Crystal record: TlGaCl5F (P1)

TlGaCl5F was modelled from TlGaF6 (R-3) by replacing 83.3% of the F by Cl in an ordered pattern.

Method
The geometry is from r2SCAN (our DFT code, 500 eV cutoff). Single-point runs followed with the hybrid HSE06 (our DFT code). Values from PBEsol (our DFT code) follow a separate relaxation.

Computing times, on virtual CPUs of a shared AMD EPYC server
Method | k-points | One run
r2SCAN (our DFT code) | 6×6×6 | 2.4 min on 1 CPU
PBEsol (our DFT code) | 6×6×6 | 99 s on 1 CPU
r2SCAN+D3(BJ)-ATM (our DFT code) | 6×6×6 | 81 s on 1 CPU
HSE06 (our DFT code) | 4×4×4 | 77 s on 2 CPUs
DD-RSH-CAM (our DFT code) | 4×4×4 | 1.7 min on 2 CPUs
One run is the wall time to compute the 8-atom cell from scratch, at fixed geometry with those k-points, plus any analysis of its bands, orbitals and charges, which differs between methods. One run of DD-RSH-CAM (our DFT code) leaves out the run for its permittivity.

Spin-orbit coupling is left out of the properties listed below, though the crystal holds Tl.

Structure
The crystal is triclinic (P1). Its primitive cell in POSCAR format:
TlGaCl5F
1.0
3.0868 1.589 5.4731
-3.1749 1.6407 5.5053
0.0009 -3.5681 5.5984
Cl F Ga Tl
5 1 1 1
Direct
0.7603 0.0932 0.423
0.2689 0.9004 0.5793
0.1116 0.4255 0.7256
0.4429 0.7212 0.0909
0.5798 0.2643 0.8944
0.8166 0.6201 0.2832
0.5202 0.503 0.4863
0.9997 0.9723 0.0173

Properties
Property | r2SCAN | HSE06 | PBEsol
Band gap (eV) | 1.42 | 2.14 | 1.08
Formation energy (eV/atom) | −1.214 | n/a | −1.067
Volume per atom (Å³) | 22.40 | n/a | 22.04
Mean static permittivity | 18.5 | n/a | n/a
Bulk modulus (GPa) | n/a | n/a | 28
Harmonic-mean electron mass (m_e) | 0.509 | n/a | 0.439

In r2SCAN the gap is nearly direct; the valence edge is mainly Cl p; the conduction edge is mainly Cl p and Tl s. Local-orbital BLYP in the program SIESTA disagrees on the volume per atom, giving 25.50 Å³. The hybrid DD-RSH-CAM in our DFT code disagrees on the band gap, giving 3.06 eV.

Stability
At 0 K, r2SCAN finds no imaginary vibration at the zone centre. Its r2SCAN energy of mixing from TlGaF6 and TlGaCl6 in the R-3 structure is +26 meV/atom.